Relaxed structures: InSb

The crystal structure of InSb was changed from zinc blende to Pmmn, Cmc21 or Cmcm. The composition was held, and the atoms and the lattice relaxed within each structure's symmetry.

InSb (Pmmn), relaxed in PBEsol (VASP):
{"group": "Pmmn", "origin": 2, "cell": {"a": 5.785, "b": 5.807, "c": 3.194}, "sites": [["In", "2a", 0.25, 0.25, 0.9917], ["Sb", "2b", 0.25, 0.75, 0.7249]]}

InSb (Cmcm), relaxed in LDA (CP2K):
{"group": "Cmcm", "cell": {"a": 5.977, "b": 6.178, "c": 17.342}, "sites": [["In", "4c", 0, 0.0556, 0.75], ["In", "8f", 0, 0.4042, 0.5859], ["Sb", "4c", 0, 0.4493, 0.25], ["Sb", "8f", 0, 0.0985, 0.0764]]}
